Relaxed structures: V3Sn

In V3Sn, one Sn atom in 8 was replaced by Ge, As or Sb. All runs used one cell of 32 atoms, in which the atoms and the lattice relaxed.

Ge substituting for Sn in V3Sn (Pm-3n), 1 in 8, relaxed in r2SCAN:
{"group": "Im-3", "cell": {"a": 9.824}, "sites": [["Ge", "2a", 0, 0, 0], ["Sn", "6b", 0, 0, 0.5], ["Sn", "8c", 0.25, 0.25, 0.25], ["V", "24g", 0, 0.2412, 0.122], ["V", "24g", 0, 0.2503, 0.3756]]}

Ge substituting for Sn in V3Sn (Pm-3n), 1 in 8, relaxed in PBEsol:
{"group": "Im-3", "cell": {"a": 9.754}, "sites": [["Ge", "2a", 0, 0, 0], ["Sn", "6b", 0, 0, 0.5], ["Sn", "8c", 0.25, 0.25, 0.25], ["V", "24g", 0, 0.2408, 0.1215], ["V", "24g", 0, 0.2504, 0.3763]]}

As substituting for Sn in V3Sn (Pm-3n), 1 in 8, relaxed in r2SCAN:
{"group": "Im-3", "cell": {"a": 9.816}, "sites": [["As", "2a", 0, 0, 0], ["Sn", "6b", 0, 0, 0.5], ["Sn", "8c", 0.25, 0.25, 0.25], ["V", "24g", 0, 0.2411, 0.1221], ["V", "24g", 0, 0.2503, 0.3758]]}

As substituting for Sn in V3Sn (Pm-3n), 1 in 8, relaxed in PBEsol:
{"group": "Im-3", "cell": {"a": 9.746}, "sites": [["As", "2a", 0, 0, 0], ["Sn", "6b", 0, 0, 0.5], ["Sn", "8c", 0.25, 0.25, 0.25], ["V", "24g", 0, 0.2405, 0.1214], ["V", "24g", 0, 0.2505, 0.3769]]}

Sb substituting for Sn in V3Sn (Pm-3n), 1 in 8, relaxed in r2SCAN:
{"group": "Im-3", "cell": {"a": 9.863}, "sites": [["Sb", "2a", 0, 0, 0], ["Sn", "6b", 0, 0, 0.5], ["Sn", "8c", 0.25, 0.25, 0.25], ["V", "24g", 0, 0.2488, 0.1249], ["V", "24g", 0, 0.2502, 0.3756]]}

Sb substituting for Sn in V3Sn (Pm-3n), 1 in 8, relaxed in PBEsol:
{"group": "Im-3", "cell": {"a": 9.793}, "sites": [["Sb", "2a", 0, 0, 0], ["Sn", "6b", 0, 0, 0.5], ["Sn", "8c", 0.25, 0.25, 0.25], ["V", "24g", 0, 0.2487, 0.1247], ["V", "24g", 0, 0.2502, 0.3759]]}
